Relaxed structures: NiNbGe2

Films of NiNbGe2 were cut with (100) or (101) faces. Each has the bulk's composition, and bare surfaces. Indices refer to the conventional cell of the ordered crystal (P4/nmm). The in-plane lattice was held at the bulk's, and all atoms relaxed.

NiNbGe2 (P4/nmm), spin-polarized, relaxed in r2SCAN:
{"group": "P4/nmm", "origin": 2, "cell": {"a": 3.661, "c": 8.851}, "sites": [["Ge", "2b", 0.25, 0.75, 0.5], ["Ge", "2c", 0.25, 0.25, 0.1698], ["Nb", "2c", 0.25, 0.25, 0.7316], ["Ni", "2a", 0.25, 0.75, 0]]}

The (100) surface of NiNbGe2 (P4/nmm), 11.0 Å film, spin-polarized, relaxed in PBEsol:
24
Lattice="3.6521 0 0 0 8.7341 0 0 0 22.1303" pbc="T T F"
Ge 0 4.237 6.397
Ge 1.826 7.435 6.411
Ni 0 0.053 6.626
Nb 1.826 2.197 6.725
Ge 1.826 4.378 8.215
Nb 0 6.431 8.207
Ni 1.826 0.012 8.377
Ge 0 1.552 8.436
Ge 0 4.373 10.116
Ge 1.826 7.195 10.099
Ni 0 0 10.198
Nb 1.826 2.335 10.232
Ni 1.826 0 11.932
Nb 0 6.399 11.898
Ge 0 1.539 12.031
Ge 1.826 4.361 12.014
Ge 1.826 7.182 13.695
Ni 0 8.722 13.753
Nb 1.826 2.304 13.923
Ge 0 4.356 13.915
Nb 0 6.537 15.405
Ni 1.826 8.681 15.504
Ge 0 1.299 15.719
Ge 1.826 4.497 15.733

The (100) surface of NiNbGe2 (P4/nmm), 11.0 Å film, spin-polarized, relaxed in r2SCAN (doubtful):
24
Lattice="3.6611 0 0 0 8.8504 0 0 0 22.1303" pbc="T T F"
Ge 0 4.277 6.389
Ge 1.831 7.581 6.449
Ni 0 0.08 6.611
Nb 1.831 2.239 6.712
Ge 1.831 4.42 8.202
Nb 0 6.471 8.179
Ni 1.831 0.034 8.4
Ge 0 1.561 8.442
Ge 0 4.431 10.116
Ge 1.831 7.302 10.091
Nb 1.831 2.389 10.233
Ni 0 8.848 10.202
Ni 1.831 0.002 11.928
Nb 0 6.462 11.897
Ge 0 1.548 12.039
Ge 1.831 4.419 12.014
Ge 1.831 7.289 13.688
Ni 0 8.816 13.73
Ge 0 4.431 13.928
Nb 1.831 2.38 13.951
Nb 0 6.611 15.418
Ni 1.831 8.77 15.52
Ge 0 1.269 15.681
Ge 1.831 4.573 15.741

The (101) surface of NiNbGe2 (P4/nmm), 10.1 Å film, spin-polarized, relaxed in PBEsol:
24
Lattice="9.4669 0 0 0 3.6521 0 0 0 22.5804" pbc="T T F"
Ge 7.522 0 6.511
Ge 4.024 0 6.897
Ni 8.715 1.826 7.163
Nb 6.026 1.826 7.953
Nb 1.388 0 8.082
Ge 3.358 1.826 8.573
Ni 8.065 0 8.817
Ge 0.021 1.826 9.373
Ge 5.918 0 9.852
Ge 2.632 0 10.428
Ni 7.357 1.826 10.461
Nb 4.523 1.826 11.241
Nb 0.012 0 11.34
Ni 6.646 0 12.12
Ge 1.903 1.826 12.152
Ge 8.084 1.826 12.728
Ge 4.514 0 13.207
Ni 5.937 1.826 13.763
Ge 1.177 0 14.007
Nb 3.148 1.826 14.499
Nb 7.976 0 14.628
Ni 5.288 0 15.417
Ge 0.511 1.826 15.684
Ge 6.481 1.826 16.069
